Relaxed structures: Ge11Si5

One point defect at a time was put into Ge11Si5: Ge vacancy (site 2 of 11); Ge vacancy (site 7 of 11); Ge vacancy (site 11 of 11). The perfect cell has 48 atoms. Its lattice was held, and the atoms relaxed.

A neutral Ge vacancy (site 2 of 11) in Ge11Si5 (P3m1), 48-atom cell, relaxed in r2SCAN (VASP):
{"group": "P31m", "cell": {"a": 6.837, "c": 25.928}, "sites": [["Ge", "1a", 0, 0, 0.4492], ["Ge", "1a", 0, 0, 0.5441], ["Ge", "1a", 0, 0, 0.7059], ["Ge", "1a", 0, 0, 0.9721], ["Ge", "2b", "1/3", "2/3", 0.0515], ["Ge", "2b", "1/3", "2/3", 0.4494], ["Ge", "2b", "1/3", "2/3", 0.544], ["Ge", "2b", "1/3", "2/3", 0.707], ["Ge", "2b", "1/3", "2/3", 0.957], ["Ge", "3c", 0, 0.2848, 0.0772], ["Ge", "3c", 0, 0.3337, 0.5775], ["Ge", "3c", 0, 0.3341, 0.6731], ["Ge", "3c", 0, 0.666, 0.4157], ["Ge", "3c", 0, 0.6692, 0.8302], ["Ge", "3c", 0, 0.6782, 0.9264], ["Si", "1a", 0, 0, 0.2039], ["Si", "1a", 0, 0, 0.2944], ["Si", "1a", 0, 0, 0.7984], ["Si", "2b", "1/3", "2/3", 0.1998], ["Si", "2b", "1/3", "2/3", 0.2917], ["Si", "2b", "1/3", "2/3", 0.8], ["Si", "3c", 0, 0.3278, 0.1719], ["Si", "3c", 0, 0.6653, 0.3217]]}

A neutral Ge vacancy (site 2 of 11) in Ge11Si5 (P3m1), 48-atom cell, relaxed in PBEsol (GPAW):
{"group": "P31m", "cell": {"a": 6.849, "c": 25.961}, "sites": [["Ge", "1a", 0, 0, 0.4484], ["Ge", "1a", 0, 0, 0.5436], ["Ge", "1a", 0, 0, 0.7062], ["Ge", "1a", 0, 0, 0.9784], ["Ge", "2b", "1/3", "2/3", 0.053], ["Ge", "2b", "1/3", "2/3", 0.4489], ["Ge", "2b", "1/3", "2/3", 0.5438], ["Ge", "2b", "1/3", "2/3", 0.7079], ["Ge", "2b", "1/3", "2/3", 0.9583], ["Ge", "3c", 0, 0.2749, 0.0755], ["Ge", "3c", 0, 0.3335, 0.5776], ["Ge", "3c", 0, 0.3345, 0.6735], ["Ge", "3c", 0, 0.6656, 0.4147], ["Ge", "3c", 0, 0.6703, 0.8317], ["Ge", "3c", 0, 0.6829, 0.9279], ["Si", "1a", 0, 0, 0.2031], ["Si", "1a", 0, 0, 0.2937], ["Si", "1a", 0, 0, 0.7988], ["Si", "2b", "1/3", "2/3", 0.1981], ["Si", "2b", "1/3", "2/3", 0.2902], ["Si", "2b", "1/3", "2/3", 0.8012], ["Si", "3c", 0, 0.3267, 0.1706], ["Si", "3c", 0, 0.6647, 0.3204]]}

A neutral Ge vacancy (site 7 of 11) in Ge11Si5 (P3m1), 48-atom cell, relaxed in r2SCAN (VASP):
{"group": "P31m", "cell": {"a": 6.837, "c": 25.928}, "sites": [["Ge", "1a", 0, 0, 0.0498], ["Ge", "1a", 0, 0, 0.4643], ["Ge", "1a", 0, 0, 0.7043], ["Ge", "1a", 0, 0, 0.9546], ["Ge", "2b", "1/3", "2/3", 0.0498], ["Ge", "2b", "1/3", "2/3", 0.453], ["Ge", "2b", "1/3", "2/3", 0.5474], ["Ge", "2b", "1/3", "2/3", 0.6991], ["Ge", "2b", "1/3", "2/3", 0.9549], ["Ge", "3c", 0, 0.2813, 0.5694], ["Ge", "3c", 0, 0.3255, 0.6663], ["Ge", "3c", 0, 0.3337, 0.0835], ["Ge", "3c", 0, 0.6646, 0.825], ["Ge", "3c", 0, 0.6658, 0.9211], ["Ge", "3c", 0, 0.6739, 0.4218], ["Si", "1a", 0, 0, 0.2062], ["Si", "1a", 0, 0, 0.2972], ["Si", "1a", 0, 0, 0.7961], ["Si", "2b", "1/3", "2/3", 0.2073], ["Si", "2b", "1/3", "2/3", 0.299], ["Si", "2b", "1/3", "2/3", 0.7928], ["Si", "3c", 0, 0.3339, 0.1776], ["Si", "3c", 0, 0.67, 0.3276]]}

A neutral Ge vacancy (site 7 of 11) in Ge11Si5 (P3m1), 48-atom cell, relaxed in PBEsol (GPAW):
{"group": "P31m", "cell": {"a": 6.849, "c": 25.961}, "sites": [["Ge", "1a", 0, 0, 0.0496], ["Ge", "1a", 0, 0, 0.4717], ["Ge", "1a", 0, 0, 0.7041], ["Ge", "1a", 0, 0, 0.9543], ["Ge", "2b", "1/3", "2/3", 0.0498], ["Ge", "2b", "1/3", "2/3", 0.4529], ["Ge", "2b", "1/3", "2/3", 0.5476], ["Ge", "2b", "1/3", "2/3", 0.6984], ["Ge", "2b", "1/3", "2/3", 0.9549], ["Ge", "3c", 0, 0.2726, 0.5688], ["Ge", "3c", 0, 0.3256, 0.6656], ["Ge", "3c", 0, 0.3335, 0.0837], ["Ge", "3c", 0, 0.6641, 0.8246], ["Ge", "3c", 0, 0.6655, 0.9209], ["Ge", "3c", 0, 0.6815, 0.4217], ["Si", "1a", 0, 0, 0.206], ["Si", "1a", 0, 0, 0.297], ["Si", "1a", 0, 0, 0.7961], ["Si", "2b", "1/3", "2/3", 0.2074], ["Si", "2b", "1/3", "2/3", 0.2992], ["Si", "2b", "1/3", "2/3", 0.7922], ["Si", "3c", 0, 0.3341, 0.1779], ["Si", "3c", 0, 0.67, 0.3275]]}

A neutral Ge vacancy (site 11 of 11) in Ge11Si5 (P3m1), 48-atom cell, relaxed in r2SCAN (VASP):
{"group": "P31m", "cell": {"a": 6.837, "c": 25.928}, "sites": [["Ge", "1a", 0, 0, 0.0825], ["Ge", "1a", 0, 0, 0.6612], ["Ge", "2b", "1/3", "2/3", 0.0825], ["Ge", "2b", "1/3", "2/3", 0.574], ["Ge", "2b", "1/3", "2/3", 0.6693], ["Ge", "3c", 0, 0.3334, 0.4202], ["Ge", "3c", 0, 0.3337, 0.9208], ["Ge", "3c", 0, 0.3341, 0.8248], ["Ge", "3c", 0, 0.6667, 0.049], ["Ge", "3c", 0, 0.6669, 0.9542], ["Ge", "3c", 0, 0.6701, 0.4553], ["Ge", "3c", 0, 0.6716, 0.7011], ["Ge", "3c", 0, 0.722, 0.5511], ["Si", "1a", 0, 0, 0.1764], ["Si", "2b", "1/3", "2/3", 0.1765], ["Si", "3c", 0, 0.3341, 0.3262], ["Si", "3c", 0, 0.6667, 0.2057], ["Si", "3c", 0, 0.667, 0.297], ["Si", "3c", 0, 0.6691, 0.794]]}

A neutral Ge vacancy (site 11 of 11) in Ge11Si5 (P3m1), 48-atom cell, relaxed in PBEsol (GPAW):
{"group": "P31m", "cell": {"a": 6.849, "c": 25.961}, "sites": [["Ge", "1a", 0, 0, 0.0831], ["Ge", "1a", 0, 0, 0.6547], ["Ge", "2b", "1/3", "2/3", 0.0831], ["Ge", "2b", "1/3", "2/3", 0.5731], ["Ge", "2b", "1/3", "2/3", 0.6687], ["Ge", "3c", 0, 0.3333, 0.4209], ["Ge", "3c", 0, 0.3339, 0.9204], ["Ge", "3c", 0, 0.3345, 0.8242], ["Ge", "3c", 0, 0.6667, 0.0492], ["Ge", "3c", 0, 0.667, 0.9542], ["Ge", "3c", 0, 0.6701, 0.4564], ["Ge", "3c", 0, 0.6766, 0.6999], ["Ge", "3c", 0, 0.7312, 0.5525], ["Si", "1a", 0, 0, 0.1771], ["Si", "2b", "1/3", "2/3", 0.1772], ["Si", "3c", 0, 0.3343, 0.3267], ["Si", "3c", 0, 0.6668, 0.2063], ["Si", "3c", 0, 0.6672, 0.2977], ["Si", "3c", 0, 0.6697, 0.7931]]}
